Relaxed structures: Ti8C3P2N3

The amount of S in Ti8C3P2N3 was varied, by putting it in place of one P atom in cells of 48 and 32 atoms. In each cell the atoms and the lattice relaxed.

Ti8C3P2N3 (P-3m1), relaxed in r2SCAN+D3(BJ):
{"group": "P-3m1", "cell": {"a": 3.078, "c": 21.189}, "sites": [["C", "1a", 0, 0, 0], ["C", "2d", "1/3", "2/3", 0.8818], ["N", "1b", 0, 0, 0.5], ["N", "2d", "1/3", "2/3", 0.6124], ["P", "2d", "1/3", "2/3", 0.2531], ["Ti", "2c", 0, 0, 0.1705], ["Ti", "2c", 0, 0, 0.334], ["Ti", "2d", "1/3", "2/3", 0.0569], ["Ti", "2d", "1/3", "2/3", 0.4422]]}

S substituting for P in Ti8C3P2N3 (P-3m1), 16.7% S, relaxed in r2SCAN:
{"group": "P31m", "cell": {"a": 5.366, "c": 21.222}, "sites": [["C", "1a", 0, 0, 0.882], ["C", "2b", "1/3", "2/3", 0.882], ["C", "3c", 0, 0.3336, 0.119], ["C", "3c", 0, 0.6667, 0.0004], ["N", "1a", 0, 0, 0.6122], ["N", "2b", "1/3", "2/3", 0.6122], ["N", "3c", 0, 0.3338, 0.387], ["N", "3c", 0, 0.6666, 0.4995], ["P", "2b", "1/3", "2/3", 0.253], ["P", "3c", 0, 0.3334, 0.747], ["S", "1a", 0, 0, 0.2534], ["Ti", "1a", 0, 0, 0.0574], ["Ti", "1a", 0, 0, 0.4408], ["Ti", "2b", "1/3", "2/3", 0.0574], ["Ti", "2b", "1/3", "2/3", 0.4415], ["Ti", "3c", 0, 0.3331, 0.5576], ["Ti", "3c", 0, 0.3333, 0.9437], ["Ti", "3c", 0, 0.6619, 0.3333], ["Ti", "3c", 0, 0.6654, 0.1707], ["Ti", "3c", 0, 0.6667, 0.8299], ["Ti", "3c", 0, 0.6667, 0.6659]]}

S substituting for P in Ti8C3P2N3 (P-3m1), 16.7% S, relaxed in PBEsol:
{"group": "P31m", "cell": {"a": 5.311, "c": 21.134}, "sites": [["C", "1a", 0, 0, 0.1172], ["C", "2b", "1/3", "2/3", 0.1172], ["C", "3c", 0, 0.3333, 0.9995], ["C", "3c", 0, 0.6662, 0.8817], ["N", "1a", 0, 0, 0.3879], ["N", "2b", "1/3", "2/3", 0.3879], ["N", "3c", 0, 0.3333, 0.5006], ["N", "3c", 0, 0.6661, 0.6131], ["P", "2b", "1/3", "2/3", 0.7474], ["P", "3c", 0, 0.6666, 0.2527], ["S", "1a", 0, 0, 0.747], ["Ti", "1a", 0, 0, 0.5588], ["Ti", "1a", 0, 0, 0.9426], ["Ti", "2b", "1/3", "2/3", 0.5584], ["Ti", "2b", "1/3", "2/3", 0.9425], ["Ti", "3c", 0, 0.3333, 0.3347], ["Ti", "3c", 0, 0.3333, 0.1697], ["Ti", "3c", 0, 0.3336, 0.8295], ["Ti", "3c", 0, 0.3364, 0.6664], ["Ti", "3c", 0, 0.6666, 0.0561], ["Ti", "3c", 0, 0.6668, 0.4426]]}

S substituting for P in Ti8C3P2N3 (P-3m1), 16.7% S, relaxed in r2SCAN+D3(BJ):
{"group": "P31m", "cell": {"a": 5.338, "c": 21.132}, "sites": [["C", "1a", 0, 0, 0.8821], ["C", "2b", "1/3", "2/3", 0.8821], ["C", "3c", 0, 0.3336, 0.1189], ["C", "3c", 0, 0.6667, 0.0005], ["N", "1a", 0, 0, 0.6122], ["N", "2b", "1/3", "2/3", 0.6122], ["N", "3c", 0, 0.3338, 0.3869], ["N", "3c", 0, 0.6667, 0.4995], ["P", "2b", "1/3", "2/3", 0.2529], ["P", "3c", 0, 0.3334, 0.747], ["S", "1a", 0, 0, 0.2534], ["Ti", "1a", 0, 0, 0.0574], ["Ti", "1a", 0, 0, 0.4409], ["Ti", "2b", "1/3", "2/3", 0.0575], ["Ti", "2b", "1/3", "2/3", 0.4415], ["Ti", "3c", 0, 0.3332, 0.5576], ["Ti", "3c", 0, 0.3333, 0.9437], ["Ti", "3c", 0, 0.6625, 0.3332], ["Ti", "3c", 0, 0.6656, 0.1708], ["Ti", "3c", 0, 0.6667, 0.8298], ["Ti", "3c", 0, 0.6667, 0.6659]]}

S substituting for P in Ti8C3P2N3 (P-3m1), 25% S, relaxed in r2SCAN:
32
Lattice="3.0975 0 0 -1.5487 2.6825 0 0 0 42.4436" pbc="T T T"
C 0 0 0.025
Ti 0 1.788 1.236
C 1.549 0.894 2.545
Ti 0 0 3.622
S 0 1.788 5.375
Ti 0 0 7.077
N 1.549 0.894 8.194
Ti 0 1.788 9.342
N 0 0 10.574
Ti 1.549 0.894 11.813
N 0 1.788 12.969
Ti 0 0 14.105
P 1.549 0.894 15.829
Ti 0 0 17.588
C 0 1.788 18.697
Ti 1.549 0.894 20.003
C 0 0 21.211
Ti 0 1.788 22.42
C 1.549 0.894 23.726
Ti 0 0 24.836
P 0 1.788 26.594
Ti 0 0 28.317
N 1.549 0.894 29.454
Ti 0 1.788 30.616
N 0 0 31.845
Ti 1.549 0.894 33.074
N 0 1.788 34.235
Ti 0 0 35.373
P 1.549 0.894 37.097
Ti 0 0 38.853
C 0 1.788 39.959
Ti 1.549 0.894 41.271

S substituting for P in Ti8C3P2N3 (P-3m1), 25% S, relaxed in PBEsol:
32
Lattice="3.0663 0 0 -1.5331 2.6555 0 0 0 42.2582" pbc="T T T"
C 0 0 0.034
Ti 0 1.77 1.241
C 1.533 0.885 2.524
Ti 0 0 3.615
S 0 1.77 5.342
Ti 0 0 7.036
N 1.533 0.885 8.152
Ti 0 1.77 9.296
N 0 0 10.519
Ti 1.533 0.885 11.75
N 0 1.77 12.904
Ti 0 0 14.025
P 1.533 0.885 15.76
Ti 0 0 17.514
C 0 1.77 18.625
Ti 1.533 0.885 19.914
C 0 0 21.116
Ti 0 1.77 22.319
C 1.533 0.885 23.606
Ti 0 0 24.719
P 0 1.77 26.472
Ti 0 0 28.207
N 1.533 0.885 29.329
Ti 0 1.77 30.489
N 0 0 31.709
Ti 1.533 0.885 32.929
N 0 1.77 34.089
Ti 0 0 35.211
P 1.533 0.885 36.947
Ti 0 0 38.699
C 0 1.77 39.808
Ti 1.533 0.885 41.101

S substituting for P in Ti8C3P2N3 (P-3m1), 25% S, relaxed in r2SCAN+D3(BJ):
32
Lattice="3.0812 0 0 -1.5406 2.6684 0 0 0 42.263" pbc="T T T"
C 0 0 0.027
Ti 0 1.779 1.235
C 1.541 0.889 2.534
Ti 0 0 3.612
S 0 1.779 5.351
Ti 0 0 7.042
N 1.541 0.889 8.158
Ti 0 1.779 9.3
N 0 0 10.527
Ti 1.541 0.889 11.761
N 0 1.779 12.913
Ti 0 0 14.044
P 1.541 0.889 15.761
Ti 0 0 17.51
C 0 1.779 18.617
Ti 1.541 0.889 19.917
C 0 0 21.12
Ti 0 1.779 22.325
C 1.541 0.889 23.623
Ti 0 0 24.732
P 0 1.779 26.48
Ti 0 0 28.195
N 1.541 0.889 29.329
Ti 0 1.779 30.486
N 0 0 31.71
Ti 1.541 0.889 32.934
N 0 1.779 34.09
Ti 0 0 35.224
P 1.541 0.889 36.941
Ti 0 0 38.687
C 0 1.779 39.793
Ti 1.541 0.889 41.096
